Computed properties of Ag2SnSbSe4 (P2/m)

This crystal was derived from Ag2SnSbTe4 (P2/m) by replacing Te by Se.

Structure relaxed by r2SCAN in the program VASP. Relaxed separately: PBEsol (GPAW) and the machine-learned potential PET-OMat-S.

Computing times, on virtual CPUs of a shared Intel Xeon server
Method | k-points | One run
r2SCAN (VASP) | 6×9×6 | not given
r2SCAN (GPAW) | 6×9×6 | 4 min on 8 CPUs
PBEsol (GPAW) | 6×9×6 | 3.4 min on 4 CPUs
rMS-RPBEl (VASP) | 6×9×6 | not given
r2SCAN+rVV10 (VASP) | 6×9×6 | not given
PET-OMat-S | n/a | under 1 s on 1 CPU
One run is the wall time to compute the 8-atom cell from scratch, at fixed geometry with those k-points, plus any analysis of its bands, orbitals and charges, which differs between methods.

The density of states is a broadened average over interpolated bands, and can be 20% or more from the value at the Fermi level itself.

The crystal is monoclinic (P2/m). Its primitive cell in extended XYZ format, in Å:
8
Lattice="6.9546 0 0.0065 0 4.0585 0 -2.3797 0 6.633" pbc="T T T"
Ag 0 0 0
Ag -1.19 2.029 3.316
Sn 3.477 2.029 0.003
Sb 2.287 0 3.32
Se -0.09 0 4.956
Se 4.665 0 1.684
Se 1.103 2.029 1.648
Se 3.472 2.029 4.991

At 0 K, PET-OMat-S finds it unstable, with imaginary vibration in a supercell of 32 atoms (down to 52i cm⁻¹).

Property | Method and value
Formation energy (eV/atom) | r2SCAN gives −0.274, PBEsol gives −0.245, PET-OMat-S gives −0.234
Volume per atom (Å³) | r2SCAN gives 23.41, PBEsol gives 22.45, PET-OMat-S gives 23.93
Bulk modulus (GPa) | PET-OMat-S gives 57
Density of states at E_F (states/eV per atom) | r2SCAN gives 0.21, PBEsol gives 0.22

It has no band gap in r2SCAN.

A sample of this composition has been made, with a cell that fits Fm-3m (Acharyya et al., 2025).